Crystal record: W3Mn2C (R32)

The starting structure is that of W3Re2C (P4132), with Re replaced by Mn.

VASP relaxed the atoms and the lattice in PBE, with PBE PAW potentials (C, Mn_pv, W_sv), a 520 eV cutoff, Gaussian smearing of 0.1 eV and 4×4×4 k-points along the computed cell's own vectors. The spins are collinear and spin–orbit coupling is left out, so no moment has an orbital part. An atom's moment is the part within a sphere round it, so the atoms' moments needn't add up to the cell's. In a test, such moments on V to Ni lay typically 0.2 to 0.4 μB from measured ordered moments. In a test, a search of spin orders like the one below ended with antiparallel spins for three in four known antiferromagnets, and with parallel ones for seven in eight ferromagnets.

Computing times, on virtual CPUs of a shared server
Method | k-points | Work | Runs | Total CPU time
PBE (VASP) | 4×4×4 | 1 cell of 24 atoms, relaxed | 6 | 21 h
A total includes any relaxation, mostly from another method's geometry, and further runs for band edges, spin states, other properties or references, whose cells and meshes can differ.

The relaxed crystal lies within 0.1 Å of the higher symmetry P4132. In a test of crystals so near a higher symmetry, about one in twenty had stopped over 1 meV per atom short of its minimum. The PBE formation energy is against the pure elements, each relaxed by the same method, and has no fitted corrections. In a test on known compounds, such values lay typically 0.05 eV per atom from measured enthalpies, and over 0.18 in one case of ten.

Net spin moment of the 24-atom cell: PBE gives 3.97 μB
Formation energy: PBE gives 0.046 eV/atom
Volume: PBE gives 12.94 Å³ per atom

In PBE the state given has antiparallel spins that don't cancel, and no gap or one of under 0.1 eV. Its spins started with sizes of 4 μB on Mn. The crystal was first relaxed from a start with parallel spins, and two other patterns of signs were then tried at that geometry. The lower lay 55 meV per atom of Mn below the first state, so it was relaxed in its turn and is the one given. The first had parallel spins, with a net moment of 7.97 μB for this cell. An order that wasn't tried may lie lower. The relaxation kept the symmetry of the atoms and their starting spins. Any distortions of under 0.02 Å were then averaged out. The crystal started in the space group P4132 and ended in R32. That change may belong to this one state at 0 K, and need not be seen in a sample.

As the formation energy is positive, the crystal is unstable against its elements in this method.

The crystal is trigonal, R32 (No. 155, hexagonal axes), with a = 9.582 Å, c = 11.716 Å. These and the sites are of the conventional cell, and the computed one has 24 atoms.

Element | Site | Position | Spin moment in PBE (μB)
C | 9e | 0, 0.2500, 1/2 | 0.00
C | 3a | 0, 0, 0 | 0.01
Mn | 6c | 0, 0, 0.3032 | −2.48
Mn | 18f | 0.3840, 0.2637, 0.0671 | 1.54
W | 18f | 0.0582, 0.1938, 0.1133 | −0.03
W | 9e | 0, 0.8266, 1/2 | 0.02
W | 9d | 0, 0.4228, 0 | −0.08